Crystal record: TiSn2PtTe8 (Cm)

This crystal was built from TiSn2PtSe8 (Cm; itself made from SnSe2 by substitution) by replacing Se by Te.

r2SCAN+rVV10: meta-GGA DFT (VASP), gave the structure
rev-vdW-DF2: plane-wave DFT (VASP), relaxed for itself

Computing times, on virtual CPUs of a shared Intel Xeon server
Method | k-points | One run
r2SCAN+rVV10 (VASP) | 7×4×7 | 6.1 min on 16 CPUs
rev-vdW-DF2 (VASP) | 7×4×7 | 3.5 min on 12 CPUs
SCAN+rVV10 (VASP) | 7×4×7 | 7.4 min on 6 CPUs
HSE06 (VASP) | 4×3×4 | 44 min on 16 CPUs
One run is the wall time to compute the 12-atom cell from scratch, at fixed geometry with those k-points, plus any analysis of its bands, orbitals and charges, which differs between methods.

The density of states is a broadened average over interpolated bands, and can be 20% or more from the value at the Fermi level itself.

The crystal is monoclinic (Cm). Its primitive cell in POSCAR format:
TiSn2PtTe8
1.0
0 4.0237 0
-1.6939 0 7.0172
12.5293 -2.0118 -0.3235
Ti Te Sn Pt
1 8 2 1
Direct
0.2515 0.2596 0.503
0.1768 0.4851 0.3536
0.5618 0.2003 0.1237
0.6848 0.0458 0.3696
0.0684 0.7557 0.1368
0.9347 0.2429 0.8693
0.3152 0.0019 0.6304
0.4403 0.7953 0.8806
0.8179 0.4704 0.6358
0.5012 0.4997 0.0025
0.7461 0.746 0.4922
0.0012 0.9976 0.0024

Property | Method and value
Formation energy (eV/atom) | r2SCAN+rVV10 gives −0.373, rev-vdW-DF2 gives −0.317
Volume per atom (Å³) | r2SCAN+rVV10 gives 29.30, rev-vdW-DF2 gives 28.84
Density of states within 0.4 eV of E_F (states/eV per atom) | r2SCAN+rVV10 gives 0.40, rev-vdW-DF2 gives 0.51

It has no band gap in r2SCAN+rVV10, and the states at the Fermi level are mainly Te p.